Relaxed structures: HfO2

The amount of Zr in HfO2 was varied, by putting it in place of one Hf atom in cells of 24 and 12 atoms. In each cell the atoms and the lattice relaxed.

HfO2 (Pca21), relaxed in PBE (VASP):
{"group": "Pca2_1", "cell": {"a": 5.267, "b": 5.048, "c": 5.079}, "sites": [["Hf", "4a", 0.0331, 0.2666, 0.24], ["O", "4a", 0.1346, 0.0681, 0.8827], ["O", "4a", 0.2305, 0.5377, 0.4903]]}

Zr substituting for Hf in HfO2 (Pca21), 12.5% Zr, relaxed in PBE (VASP):
24
Lattice="-0.0024 5.0506 5.081 -0.0022 -5.0591 5.0894 5.2746 -5.0549 0.0019" pbc="T T T"
O 4.562 -5.412 1.961
O 3.837 -2.706 2.499
O 1.205 -2.344 2.491
Hf 5.1 -6.409 3.769
Hf 2.459 -3.712 3.761
Hf 5.094 -1.352 3.76
Hf 2.462 1.344 3.764
O 3.348 -5.395 4.496
O 0.716 -4.719 4.479
O 3.356 -0.336 4.501
O 0.709 0.34 4.485
O 4.051 -7.765 5.034
O 4.059 -2.719 5.036
O 1.428 -2.335 5.027
O 1.419 2.713 5.032
Hf 2.807 -6.406 6.305
Zr 0.161 -3.721 6.313
Hf 2.806 -1.36 6.305
Hf 0.17 1.339 6.302
O 4.566 -5.407 7.033
O 1.933 -4.725 7.046
O 1.93 0.339 7.023
O 3.845 -2.729 7.578
O 1.216 -2.339 7.582

Zr substituting for Hf in HfO2 (Pca21), 25% Zr, relaxed in PBE (VASP):
12
Lattice="-0.0004 5.0614 -0.0087 -0.0048 -0.0088 5.0918 5.281 -0.0004 -0.0049" pbc="T T T"
Zr 0.161 1.335 1.222
Hf 2.809 3.705 1.209
O 1.942 0.334 1.95
O 4.571 4.698 1.947
O 3.838 2.343 2.494
O 1.211 2.717 2.49
Hf 2.461 1.341 3.763
Hf 5.1 3.701 3.758
O 0.716 0.333 4.475
O 3.361 4.727 4.5
O 4.055 2.346 5.029
O 1.425 2.719 5.026
